Relaxed structures: Ir5RhSi4

Biaxial strain was applied to Ir5RhSi4 in the (001) plane. Positive strain is tensile. Indices refer to the conventional cell of the ordered crystal (C2/m). The atoms and the rest of the lattice relaxed, so that the only stress is the imposed one.

Ir5RhSi4 (C2/m), relaxed in HSE06:
{"group": "C2/m", "cell": {"a": 12.266, "b": 3.975, "c": 6.875, "beta": 124.07}, "sites": [["Ir", "2d", 0, 0.5, 0.5], ["Ir", "4i", 0.1621, 0.5, 0.9957], ["Ir", "4i", 0.1629, 0, 0.4957], ["Rh", "2a", 0, 0, 0], ["Si", "4i", 0.1008, 0.5, 0.2679], ["Si", "4i", 0.1011, 0, 0.7674]]}

Ir5RhSi4 (C2/m), +1.2% biaxial strain in the (001) plane, relaxed in r2SCAN:
{"group": "C2/m", "cell": {"a": 12.302, "b": 4.035, "c": 6.874, "beta": 123.1}, "sites": [["Ir", "2d", 0, 0.5, 0.5], ["Ir", "4i", 0.1619, 0.5, 0.3276], ["Ir", "4i", 0.1627, 0, 0.8294], ["Rh", "2a", 0, 0, 0], ["Si", "4i", 0.1021, 0.5, 0.9341], ["Si", "4i", 0.1024, 0, 0.4351]]}

Ir5RhSi4 (C2/m), +1.2% biaxial strain in the (001) plane, relaxed in PBEsol:
{"group": "C2/m", "cell": {"a": 12.252, "b": 4.029, "c": 6.865, "beta": 123.15}, "sites": [["Ir", "2d", 0, 0.5, 0.5], ["Ir", "4i", 0.1621, 0.5, 0.3278], ["Ir", "4i", 0.1628, 0, 0.8293], ["Rh", "2a", 0, 0, 0], ["Si", "4i", 0.101, 0.5, 0.9331], ["Si", "4i", 0.1012, 0, 0.4335]]}

Ir5RhSi4 (C2/m), +2.4% biaxial strain in the (001) plane, relaxed in r2SCAN:
{"group": "C2/m", "cell": {"a": 12.293, "b": 4.083, "c": 6.849, "beta": 122.19}, "sites": [["Ir", "2d", 0, 0.5, 0.5], ["Ir", "4i", 0.1617, 0.5, 0.3269], ["Ir", "4i", 0.1626, 0, 0.8287], ["Rh", "2a", 0, 0, 0], ["Si", "4i", 0.1036, 0.5, 0.9343], ["Si", "4i", 0.1039, 0, 0.4356]]}

Ir5RhSi4 (C2/m), +2.4% biaxial strain in the (001) plane, relaxed in PBEsol:
{"group": "C2/m", "cell": {"a": 12.231, "b": 4.077, "c": 6.843, "beta": 122.24}, "sites": [["Ir", "2d", 0, 0.5, 0.5], ["Ir", "4i", 0.1618, 0.5, 0.3268], ["Ir", "4i", 0.1625, 0, 0.8284], ["Rh", "2a", 0, 0, 0], ["Si", "4i", 0.1022, 0.5, 0.9331], ["Si", "4i", 0.1025, 0, 0.4336]]}

Ir5RhSi4 (C2/m), +3.6% biaxial strain in the (001) plane, relaxed in r2SCAN:
{"group": "C2/m", "cell": {"a": 12.3, "b": 4.131, "c": 6.823, "beta": 121.3}, "sites": [["Ir", "2d", 0, 0.5, 0.5], ["Ir", "4i", 0.1616, 0.5, 0.3262], ["Ir", "4i", 0.1624, 0, 0.8282], ["Rh", "2a", 0, 0, 0], ["Si", "4i", 0.1052, 0.5, 0.9348], ["Si", "4i", 0.1056, 0, 0.4362]]}

Ir5RhSi4 (C2/m), +3.6% biaxial strain in the (001) plane, relaxed in PBEsol:
{"group": "C2/m", "cell": {"a": 12.224, "b": 4.124, "c": 6.821, "beta": 121.34}, "sites": [["Ir", "2d", 0, 0.5, 0.5], ["Ir", "4i", 0.1616, 0.5, 0.3259], ["Ir", "4i", 0.1622, 0, 0.8275], ["Rh", "2a", 0, 0, 0], ["Si", "4i", 0.1036, 0.5, 0.9332], ["Si", "4i", 0.1039, 0, 0.4339]]}

Ir5RhSi4 (C2/m), +3.6% biaxial strain in the (001) plane, relaxed in HSE06:
{"group": "C2/m", "cell": {"a": 12.246, "b": 4.118, "c": 6.806, "beta": 121.41}, "sites": [["Ir", "2d", 0, 0.5, 0.5], ["Ir", "4i", 0.1617, 0.5, 0.3263], ["Ir", "4i", 0.1625, 0, 0.8283], ["Rh", "2a", 0, 0, 0], ["Si", "4i", 0.1049, 0.5, 0.9342], ["Si", "4i", 0.1052, 0, 0.4357]]}

Ir5RhSi4 (C2/m), +3.6% biaxial strain in the (001) plane, other dimensions held, relaxed in r2SCAN:
{"group": "C2/m", "cell": {"a": 12.391, "b": 4.131, "c": 6.975, "beta": 122.37}, "sites": [["Ir", "2d", 0, 0.5, 0.5], ["Ir", "4i", 0.1604, 0.5, 0.325], ["Ir", "4i", 0.1616, 0, 0.8271], ["Rh", "2a", 0, 0, 0], ["Si", "4i", 0.1048, 0.5, 0.9353], ["Si", "4i", 0.1054, 0, 0.4376]]}

Ir5RhSi4 (C2/m), +3.6% biaxial strain in the (001) plane, other dimensions held, relaxed in PBEsol:
{"group": "C2/m", "cell": {"a": 12.351, "b": 4.124, "c": 6.964, "beta": 122.43}, "sites": [["Ir", "2d", 0, 0.5, 0.5], ["Ir", "4i", 0.1605, 0.5, 0.3251], ["Ir", "4i", 0.1615, 0, 0.8268], ["Rh", "2a", 0, 0, 0], ["Si", "4i", 0.1035, 0.5, 0.9341], ["Si", "4i", 0.1039, 0, 0.4355]]}
